Relaxed structures: MnFePt6

In MnFePt6, every Pt atom was replaced by Co or Pd. Each began in the structure of MnFePt6, and the atoms and the lattice relaxed within its symmetry.

MnFePd6 (P4/mmm), spin-polarized, relaxed in r2SCAN (VASP):
{"group": "P4/mmm", "cell": {"a": 3.885, "c": 7.753}, "sites": [["Fe", "1a", 0, 0, 0], ["Mn", "1b", 0, 0, 0.5], ["Pd", "1c", 0.5, 0.5, 0], ["Pd", "1d", 0.5, 0.5, 0.5], ["Pd", "4i", 0, 0.5, 0.2451]]}

MnFeCo6 (P4/mmm), held on the lattice of MnFePt6, spin-polarized, relaxed in PBE (VASP):
{"group": "P4/mmm", "cell": {"a": 3.916, "c": 7.847}, "sites": [["Co", "1c", 0.5, 0.5, 0], ["Co", "1d", 0.5, 0.5, 0.5], ["Co", "4i", 0, 0.5, 0.2293], ["Fe", "1a", 0, 0, 0], ["Mn", "1b", 0, 0, 0.5]]}

MnFeCo6 (P4/mmm), held on the lattice of MnFePt6, spin-polarized, relaxed in PBEsol (SIESTA):
{"group": "P4/mmm", "cell": {"a": 3.864, "c": 7.738}, "sites": [["Co", "1c", 0.5, 0.5, 0], ["Co", "1d", 0.5, 0.5, 0.5], ["Co", "4i", 0, 0.5, 0.2299], ["Fe", "1a", 0, 0, 0], ["Mn", "1b", 0, 0, 0.5]]}
